Relaxed structures: Ti

One point defect at a time was put into pure Ti: Ti vacancy; B interstitial. The perfect cell has 36 atoms. Its lattice was held, and the atoms relaxed.

A neutral Ti vacancy in Ti (P63/mmc), 36-atom cell, relaxed in PBE (VASP):
{"group": "P-6m2", "cell": {"a": 8.811, "c": 9.291}, "sites": [["Ti", "1b", 0, 0, 0.5], ["Ti", "1c", "1/3", "2/3", 0], ["Ti", "1d", "1/3", "2/3", 0.5], ["Ti", "1e", "2/3", "1/3", 0], ["Ti", "1f", "2/3", "1/3", 0.5], ["Ti", "6l", 0.3354, 0.0057, 0], ["Ti", "6m", 0.0023, 0.3335, 0.5], ["Ti", "6n", 0.1103, 0.2205, 0.2483], ["Ti", "6n", 0.1107, 0.5553, 0.2484], ["Ti", "6n", 0.4433, 0.2216, 0.2519]]}

A neutral B interstitial in Ti (P63/mmc), 36-atom cell, relaxed in PBE (VASP):
{"group": "P-3m1", "cell": {"a": 8.811, "c": 9.291}, "sites": [["B", "1a", 0, 0, 0], ["Ti", "6i", 0.1095, 0.5548, 0.3729], ["Ti", "6i", 0.1124, 0.2247, 0.3756], ["Ti", "6i", 0.1126, 0.5563, 0.8733], ["Ti", "6i", 0.1144, 0.2289, 0.8628], ["Ti", "6i", 0.2229, 0.4458, 0.126], ["Ti", "6i", 0.2244, 0.4487, 0.6213]]}
